Relaxed structures: Fe2PCl

Sheets with different numbers of (001) layers were taken from layered Fe2PCl, stacked as in the bulk. Each sheet stands free in vacuum, and its atoms and in-plane lattice relaxed.

A sheet of Fe2PCl (P4mm), 4 layers, spin-polarized, relaxed in rev-vdW-DF2 (VASP):
16
Lattice="3.4329 0 0 0 3.4329 0 0 0 33.1717" pbc="T T F"
Cl 1.716 1.716 6.407
Fe 1.716 0 8.124
Fe 0 1.716 8.124
P 0 0 9.638
Cl 1.716 1.716 12.144
Fe 1.716 0 13.825
Fe 0 1.716 13.825
P 0 0 15.331
Cl 1.716 1.716 17.846
Fe 1.716 0 19.531
Fe 0 1.716 19.531
P 0 0 21.038
Cl 1.716 1.716 23.54
Fe 1.716 0 25.223
Fe 0 1.716 25.223
P 0 0 26.731
